Pb2LaPO6 (Fm-3m)

This crystal was derived from Ba2LaSbO6 (P21/c) by replacing Sb by P, then replacing Ba by Pb.

Structure relaxed by PBEsol in the program VASP. Relaxed separately: the machine-learned potential MACE-MPA-0 and revPBE (GPAW).

Computing times, on virtual CPUs of a shared server
Method | k-points | One run
PBEsol (VASP) | 6×6×6 | not given
revPBE (GPAW) | 6×6×6 | 10 min on 2 CPUs
MACE-MPA-0 | n/a | under 1 s on 1 CPU
One run is the wall time to compute the 10-atom cell from scratch, at fixed geometry with those k-points, plus any analysis of its bands, orbitals and charges, which differs between methods.

A machine-learned potential finds that this structure, once disturbed, distorts and gains at least 26 meV per atom. Spin-orbit coupling is left out of the properties listed below, though the crystal holds Pb. The formation energy's elemental references include orthorhombic P.

data_Pb2LaPO6
_symmetry_space_group_name_H-M 'Fm-3m'
_symmetry_Int_Tables_number 225
_cell_length_a 8.078
_cell_length_b 8.078
_cell_length_c 8.078
_cell_angle_alpha 90
_cell_angle_beta 90
_cell_angle_gamma 90
loop_
_atom_site_label
_atom_site_fract_x
_atom_site_fract_y
_atom_site_fract_z
O1 0 0 0.2132
P1 0 0 0
Pb1 0.25 0.25 0.25
La1 0 0 0.5

La has 6 O at 2.32 Å; P has 6 O at 1.72 Å.

Property | PBEsol | MACE-MPA-0 | revPBE
Band gap (eV) | 2.03 | n/a | 2.12
Formation energy (eV/atom) | −2.047 | −2.087 | −1.698
Volume per atom (Å³) | 13.18 | 13.69 | 13.97
Harmonic-mean electron mass (m_e) | 0.312 | n/a | 0.328
Harmonic-mean hole mass (m_e) | 0.44 | n/a | 0.48
Mean electronic permittivity | 6.86 | n/a | n/a

In PBEsol the gap is direct; the valence edge is mainly O p; the conduction edge is mainly Pb p.

At 0 K, PBEsol finds it unstable against strain.